Relaxed structures: InBi2

A uniaxial stress strained InBi2 along [1-100]. Positive strain is tensile. The atoms and the rest of the lattice relaxed, so that the only stress is the imposed one.

InBi2 (P6/mmm), unstable to distortion according to a learned potential, relaxed in r2SCAN (VASP):
{"group": "P6/mmm", "cell": {"a": 5.723, "c": 3.315}, "sites": [["Bi", "2d", "1/3", "2/3", 0.5], ["In", "1a", 0, 0, 0]]}

InBi2 (P6/mmm), unstable to distortion according to a learned potential, relaxed in optB88-vdW (CP2K):
{"group": "P6/mmm", "cell": {"a": 5.814, "c": 3.424}, "sites": [["Bi", "2d", "1/3", "2/3", 0.5], ["In", "1a", 0, 0, 0]]}

InBi2 (P6/mmm), -0.8% uniaxial strain along [1-100], relaxed in r2SCAN (VASP):
{"group": "Cmmm", "cell": {"a": 5.764, "b": 9.83, "c": 3.318}, "sites": [["Bi", "4j", 0, 0.3323, 0.5], ["In", "2a", 0, 0, 0]]}

InBi2 (P6/mmm), -0.8% uniaxial strain along [1-100], relaxed in PBEsol (GPAW):
{"group": "Cmmm", "cell": {"a": 5.65, "b": 9.631, "c": 3.294}, "sites": [["Bi", "4j", 0, 0.3324, 0.5], ["In", "2a", 0, 0, 0]]}

InBi2 (P6/mmm), -0.8% uniaxial strain along [1-100], relaxed in optB88-vdW (CP2K):
{"group": "Cmmm", "cell": {"a": 5.858, "b": 9.994, "c": 3.424}, "sites": [["Bi", "4j", 0, 0.3322, 0.5], ["In", "2a", 0, 0, 0]]}

InBi2 (P6/mmm), +0.8% uniaxial strain along [1-100], relaxed in r2SCAN (VASP):
{"group": "Cmmm", "cell": {"a": 5.668, "b": 9.989, "c": 3.321}, "sites": [["Bi", "4j", 0, 0.3345, 0.5], ["In", "2a", 0, 0, 0]]}

InBi2 (P6/mmm), +0.8% uniaxial strain along [1-100], relaxed in PBEsol (GPAW):
{"group": "Cmmm", "cell": {"a": 5.573, "b": 9.786, "c": 3.29}, "sites": [["Bi", "4j", 0, 0.334, 0.5], ["In", "2a", 0, 0, 0]]}

InBi2 (P6/mmm), +0.8% uniaxial strain along [1-100], relaxed in optB88-vdW (CP2K):
{"group": "Cmmm", "cell": {"a": 5.766, "b": 10.156, "c": 3.424}, "sites": [["Bi", "4j", 0, 0.3346, 0.5], ["In", "2a", 0, 0, 0]]}

InBi2 (P6/mmm), +1.6% uniaxial strain along [1-100], relaxed in r2SCAN (VASP):
{"group": "Cmmm", "cell": {"a": 5.561, "b": 10.068, "c": 3.355}, "sites": [["Bi", "4j", 0, 0.3369, 0.5], ["In", "2a", 0, 0, 0]]}

InBi2 (P6/mmm), +1.6% uniaxial strain along [1-100], relaxed in PBEsol (GPAW):
{"group": "Cmmm", "cell": {"a": 5.494, "b": 9.864, "c": 3.314}, "sites": [["Bi", "4j", 0, 0.3361, 0.5], ["In", "2a", 0, 0, 0]]}

InBi2 (P6/mmm), +1.6% uniaxial strain along [1-100], relaxed in optB88-vdW (CP2K):
{"group": "Cmmm", "cell": {"a": 5.715, "b": 10.236, "c": 3.427}, "sites": [["Bi", "4j", 0, 0.3357, 0.5], ["In", "2a", 0, 0, 0]]}

InBi2 (P6/mmm), +1.6% uniaxial strain along [1-100], other dimensions held, relaxed in r2SCAN (VASP):
{"group": "Cmmm", "cell": {"a": 5.721, "b": 10.068, "c": 3.317}, "sites": [["Bi", "4j", 0, 0.3342, 0.5], ["In", "2a", 0, 0, 0]]}

InBi2 (P6/mmm), +1.6% uniaxial strain along [1-100], other dimensions held, relaxed in PBEsol (GPAW):
{"group": "Cmmm", "cell": {"a": 5.605, "b": 9.864, "c": 3.294}, "sites": [["Bi", "4j", 0, 0.3341, 0.5], ["In", "2a", 0, 0, 0]]}

InBi2 (P6/mmm), +1.6% uniaxial strain along [1-100], other dimensions held, relaxed in optB88-vdW (CP2K):
{"group": "Cmmm", "cell": {"a": 5.817, "b": 10.236, "c": 3.421}, "sites": [["Bi", "4j", 0, 0.3344, 0.5], ["In", "2a", 0, 0, 0]]}
